Relaxed structures: BiNiO3

In BiNiO3, the spins of the Ni atoms were started parallel, alternating in sign from one plane of Ni to the next, or absent. Indices refer to the conventional cell of the ordered crystal (R3c). The atoms, the lattice and the sizes of the moments relaxed in each state.

BiNiO3 (R3c), spins ferromagnetic, unstable to distortion according to a learned potential, relaxed in PBE (Quantum ESPRESSO):
{"group": "R3c", "cell": {"a": 5.5, "c": 13.388}, "sites": [["Bi", "6a", 0, 0, 0.2804], ["Ni", "6a", 0, 0, 0.0071], ["O", "18b", 0.1088, 0.3498, 0.0803]]}

BiNiO3 (started in R3c), spins alternating (0001) planes, relaxed in PBE (Quantum ESPRESSO):
{"group": "R3", "cell": {"a": 5.497, "c": 13.405}, "sites": [["Bi", "3a", 0, 0, 0.2806], ["Bi", "3a", 0, 0, 0.781], ["Ni", "3a", 0, 0, 0.0072], ["Ni", "3a", 0, 0, 0.5072], ["O", "9b", 0.1101, 0.7604, 0.5802], ["O", "9b", 0.1106, 0.3498, 0.0801]]}

BiNiO3 (R3c), no spin, relaxed in PBE (Quantum ESPRESSO) (doubtful):
{"group": "R3c", "cell": {"a": 5.499, "c": 13.393}, "sites": [["Bi", "6a", 0, 0, 0.2804], ["Ni", "6a", 0, 0, 0.0072], ["O", "18b", 0.1096, 0.3497, 0.0802]]}
